Relaxed structures: InAlS3

In InAlS3, every S atom was replaced by Se or Te. Each began in the structure of InAlS3, and the atoms and the lattice relaxed within its symmetry.

InAlS3 (R3c), relaxed in LDA (Quantum ESPRESSO):
{"group": "R3c", "cell": {"a": 6.249, "c": 16.676}, "sites": [["Al", "6a", 0, 0, 0.3489], ["In", "6a", 0, 0, 0.1402], ["S", "18b", 0.0501, 0.3507, 0.9203]]}

InAlSe3 (R3c), relaxed in r2SCAN (VASP):
{"group": "R3c", "cell": {"a": 6.67, "c": 17.874}, "sites": [["Al", "6a", 0, 0, 0.3491], ["In", "6a", 0, 0, 0.1424], ["Se", "18b", 0.047, 0.3511, 0.9195]]}

InAlSe3 (R3c), relaxed in LDA (Quantum ESPRESSO):
{"group": "R3c", "cell": {"a": 6.59, "c": 17.615}, "sites": [["Al", "6a", 0, 0, 0.3493], ["In", "6a", 0, 0, 0.1416], ["Se", "18b", 0.0487, 0.3527, 0.9197]]}

InAlTe3 (R3c), relaxed in PBEsol (VASP):
{"group": "R3c", "cell": {"a": 7.207, "c": 19.338}, "sites": [["Al", "6a", 0, 0, 0.1515], ["In", "6a", 0, 0, 0.3564], ["Te", "18b", 0.0206, 0.38, 0.414]]}

InAlTe3 (R3c), relaxed in LDA (Quantum ESPRESSO):
{"group": "R3c", "cell": {"a": 7.151, "c": 19.16}, "sites": [["Al", "6a", 0, 0, 0.349], ["In", "6a", 0, 0, 0.1434], ["Te", "18b", 0.0463, 0.3544, 0.9192]]}

InAlSe3 (R3c), held on the lattice of InAlS3, relaxed in r2SCAN (VASP):
{"group": "R3c", "cell": {"a": 6.321, "c": 16.905}, "sites": [["Al", "6a", 0, 0, 0.3464], ["In", "6a", 0, 0, 0.1395], ["Se", "18b", 0.049, 0.3442, 0.9214]]}

InAlSe3 (R3c), held on the lattice of InAlS3, relaxed in PBEsol (VASP):
{"group": "R3c", "cell": {"a": 6.297, "c": 16.814}, "sites": [["Al", "6a", 0, 0, 0.1536], ["In", "6a", 0, 0, 0.3613], ["Se", "18b", 0.0113, 0.3841, 0.4117]]}

InAlSe3 (R3c), held on the lattice of InAlS3, relaxed in LDA (Quantum ESPRESSO):
{"group": "R3c", "cell": {"a": 6.249, "c": 16.677}, "sites": [["Al", "6a", 0, 0, 0.1533], ["In", "6a", 0, 0, 0.3616], ["Se", "18b", 0.0117, 0.3842, 0.4117]]}
